Relaxed structures: Ti2GeO3

In Ti2GeO3, every Ti atom was replaced by Zr, Sn or Hf. Each began in the structure of Ti2GeO3, and the atoms and the lattice relaxed within its symmetry.

Sn2GeO3 (P-6m2), unstable to distortion according to a learned potential, relaxed in PBEsol (VASP):
{"group": "P-6m2", "cell": {"a": 3.218, "c": 9.626}, "sites": [["Ge", "1e", "2/3", "1/3", 0], ["O", "1b", 0, 0, 0.5], ["O", "2g", 0, 0, 0.1502], ["Sn", "2i", "2/3", "1/3", 0.3276]]}

Zr2GeO3 (P-6m2), held on the lattice of Ti2GeO3, relaxed in PBEsol (VASP):
{"group": "P-6m2", "cell": {"a": 2.85, "c": 9.296}, "sites": [["Ge", "1e", "2/3", "1/3", 0], ["O", "1b", 0, 0, 0.5], ["O", "2g", 0, 0, 0.1947], ["Zr", "2i", "2/3", "1/3", 0.3384]]}
